Orthorhombic BeZnSnGeP4 from first principles

This crystal was built from Be2SnGeP4 (I-4) by replacing 50% of the Be by Zn in an ordered pattern, then rearranging the Be and Ge atoms into a pattern of space group Ama2.

The geometry is from HSE06 (VASP, 500 eV cutoff) under symmetry constraints. Values from r2SCAN (VASP) and the machine-learned potential PET-MAD-S 1.6 follow a separate relaxation.

Computing times, on virtual CPUs of a shared Intel Xeon server
Method | k-points | One run
HSE06 (VASP) | 3×3×3 | 11 min on 16 CPUs
r2SCAN (VASP) | 4×4×4 | 3.2 min on 8 CPUs
mBJ (VASP) | 4×4×4 | 5.3 min on 2 CPUs
HSEsol (VASP) | 3×3×2 | 5.3 min on 16 CPUs
PET-MAD-S 1.6 | n/a | under 1 s on 1 CPU
One run is the wall time to compute the 16-atom cell from scratch, at fixed geometry with those k-points, plus any analysis of its bands, orbitals and charges, which differs between methods. Semilocal runs correct the energies, forces and stresses of HSE06 (VASP) for a coarse k-mesh, and a single run's time leaves them out.

The formation energy's elemental references include orthorhombic P. The HSE06 k-mesh is coarse, which can put its gap about 0.05 eV off.

The crystal is orthorhombic (Ama2). Its primitive cell in extended XYZ format, in Å:
16
Lattice="-2.7052 2.7052 5.4608 2.7052 -2.7052 5.4608 5.4018 5.4018 0" pbc="T T T"
Zn -2.598 2.598 5.462
Zn 2.593 2.808 5.462
Be -0.002 2.703 8.117
Be 2.699 5.404 8.117
Ge 2.699 5.404 2.788
Ge -0.002 2.703 2.788
P -1.411 1.411 7.071
P 3.996 1.405 6.829
P 1.474 1.337 3.974
P 4.038 4.175 9.435
P 1.406 3.995 7.071
P 1.41 -1.41 6.829
P 1.227 1.364 9.435
P 4.065 3.928 3.974
Sn -0.106 0.106 5.471
Sn 0.101 5.3 5.471

Property | HSE06 | r2SCAN | PET-MAD-S 1.6
Band gap (eV) | 0.71 | 0.23 | n/a
Formation energy (eV/atom) | −0.225 | −0.239 | −0.253
Volume per atom (Å³) | 19.95 | 19.96 | 20.06
Bulk modulus (GPa) | n/a | n/a | 73

In HSE06 the valence edge is mainly P p; the conduction edge is mainly Ge s and P s.

At 0 K, PET-MAD-S 1.6 finds no imaginary vibration in a supercell of 64 atoms. In HSE06 another ordering, of space group C2, lies 31 meV/atom lower.